Relaxed structures: PdNi5Se8

One point defect at a time was put into PdNi5Se8: Ni vacancy (4-fold site); Ni vacancy (6-fold site); Se vacancy (next to 4 Ni). The perfect cell has 28 atoms. Its lattice was held, and the atoms relaxed.

A neutral Ni vacancy (4-fold site) in PdNi5Se8 (I-4m2), 28-atom cell, relaxed in r2SCAN:
{"group": "P-4m2", "cell": {"a": 7.102, "c": 10.044}, "sites": [["Ni", "1c", 0.5, 0.5, 0.5], ["Ni", "4j", 0, 0.2544, 0.3772], ["Ni", "4k", 0.2487, 0.5, 0.1298], ["Pd", "2g", 0, 0.5, 0.7491], ["Se", "4j", 0, 0.2209, 0.6124], ["Se", "4j", 0, 0.276, 0.1403], ["Se", "4k", 0.2344, 0.5, 0.3701], ["Se", "4k", 0.2775, 0.5, 0.8899]]}

A neutral Ni vacancy (4-fold site) in PdNi5Se8 (I-4m2), 28-atom cell, relaxed in PBEsol:
{"group": "P-4m2", "cell": {"a": 7.036, "c": 9.95}, "sites": [["Ni", "1c", 0.5, 0.5, 0.5], ["Ni", "4j", 0, 0.255, 0.3766], ["Ni", "4k", 0.2483, 0.5, 0.1296], ["Pd", "2g", 0, 0.5, 0.7494], ["Se", "4j", 0, 0.2204, 0.6121], ["Se", "4j", 0, 0.2748, 0.1394], ["Se", "4k", 0.2337, 0.5, 0.3693], ["Se", "4k", 0.2783, 0.5, 0.8902]]}

A neutral Ni vacancy (6-fold site) in PdNi5Se8 (I-4m2), 28-atom cell, relaxed in r2SCAN:
27
Lattice="0 -5.022 -5.022 0 5.022 -5.022 10.0441 0 0" pbc="T T T"
Se 6.152 -1.071 -8.919
Ni 3.784 -1.214 -8.761
Ni 1.254 -1.266 -6.288
Se 3.688 -1.311 -6.333
Ni 8.76 1.229 -6.326
Se 6.346 1.337 -6.346
Ni 3.784 -3.739 -6.236
Se 8.908 -1.152 -6.174
Se 6.152 -3.897 -6.093
Se 1.109 1.107 -6.149
Ni 5.051 0.044 -4.978
Se 3.926 -3.869 -3.869
Se 1.109 -1.127 -3.915
Se 8.912 1.088 -3.934
Ni 8.76 -1.304 -3.793
Ni 1.252 1.25 -3.772
Se 8.744 -3.722 -3.722
Se 6.346 -1.324 -3.685
Se 1.349 3.666 -3.686
Se 3.676 1.372 -3.65
Pd 2.519 -2.495 -2.495
Pd 7.476 2.477 -2.545
Se 8.696 -1.379 -1.379
Se 1.349 1.336 -1.356
Ni 6.281 -1.26 -1.26
Se 3.913 -1.084 -1.084
Ni 0.014 -0.022 -0.022

A neutral Ni vacancy (6-fold site) in PdNi5Se8 (I-4m2), 28-atom cell, relaxed in PBEsol:
27
Lattice="0 -4.975 -4.975 0 4.975 -4.975 9.95 0 0" pbc="T T T"
Se 6.122 -1.017 -8.827
Ni 3.763 -1.171 -8.653
Se 3.652 -1.285 -6.259
Ni 8.657 1.2 -6.303
Se 6.263 1.32 -6.318
Ni 1.244 -1.26 -6.235
Ni 3.763 -3.678 -6.146
Se 8.821 -1.159 -6.134
Se 1.082 1.092 -6.099
Se 6.122 -3.852 -5.992
Ni 4.993 0.06 -4.915
Se 1.082 -1.124 -3.883
Se 8.821 1.05 -3.924
Se 3.938 -3.787 -3.787
Ni 8.657 -1.328 -3.775
Se 8.62 -3.725 -3.725
Se 6.263 -1.343 -3.655
Ni 1.242 1.238 -3.737
Se 1.353 3.631 -3.653
Se 3.646 1.386 -3.589
Pd 7.41 2.432 -2.543
Pd 2.488 -2.444 -2.444
Se 8.606 -1.388 -1.388
Se 1.353 1.322 -1.344
Ni 6.228 -1.25 -1.25
Se 3.888 -1.05 -1.05
Ni 0.019 -0.047 -0.047

A neutral Se vacancy (next to 4 Ni) in PdNi5Se8 (I-4m2), 28-atom cell, relaxed in r2SCAN:
27
Lattice="0 -5.022 -5.022 0 5.022 -5.022 10.0441 0 0" pbc="T T T"
Se 1.38 -1.324 -8.662
Se 3.704 -1.353 -6.375
Se 6.386 1.357 -6.37
Se 1.38 -3.64 -6.346
Ni 1.268 -1.24 -6.262
Ni 8.73 1.136 -6.265
Se 8.936 -1.21 -6.233
Se 1.032 1.156 -6.112
Ni 5.031 -0.016 -5.038
Ni 0.353 -4.63 -4.63
Se 6.181 3.89 -4
Se 3.93 -3.939 -3.939
Ni 8.73 -1.243 -3.886
Se 1.032 -1.09 -3.866
Se 8.91 1.11 -3.913
Ni 6.295 -3.769 -3.769
Ni 3.786 3.735 -3.79
Se 6.386 -1.348 -3.665
Ni 1.255 1.274 -3.748
Se 3.686 1.319 -3.704
Se 8.707 -3.576 -3.576
Pd 2.456 -2.589 -2.589
Pd 7.47 2.486 -2.536
Ni 6.13 -1.316 -1.316
Ni 3.786 1.232 -1.287
Se 3.772 -1.155 -1.155
Se 6.181 1.022 -1.132

A neutral Se vacancy (next to 4 Ni) in PdNi5Se8 (I-4m2), 28-atom cell, relaxed in PBEsol:
27
Lattice="0 -4.975 -4.975 0 4.975 -4.975 9.95 0 0" pbc="T T T"
Se 1.402 -1.287 -8.549
Pd 7.38 -2.486 -7.461
Se 3.662 -1.383 -6.358
Se 1.402 -3.574 -6.262
Se 6.295 1.309 -6.337
Ni 1.26 -1.215 -6.19
Ni 8.605 1.156 -6.172
Se 8.842 -1.171 -6.146
Se 0.99 1.153 -6.032
Ni 4.967 -0.058 -5.033
Ni 0.655 -4.272 -4.272
Se 3.904 -3.958 -3.958
Se 6.122 3.829 -4
Ni 6.241 -3.756 -3.756
Ni 8.605 -1.197 -3.819
Se 0.99 -1.057 -3.822
Se 8.814 1.13 -3.845
Ni 3.763 3.639 -3.797
Se 6.295 -1.362 -3.666
Ni 1.244 1.288 -3.687
Se 3.643 1.268 -3.707
Se 8.632 -3.494 -3.494
Pd 2.366 -2.661 -2.661
Ni 6.043 -1.349 -1.349
Ni 3.763 1.178 -1.336
Se 3.698 -1.212 -1.212
Se 6.122 0.975 -1.146
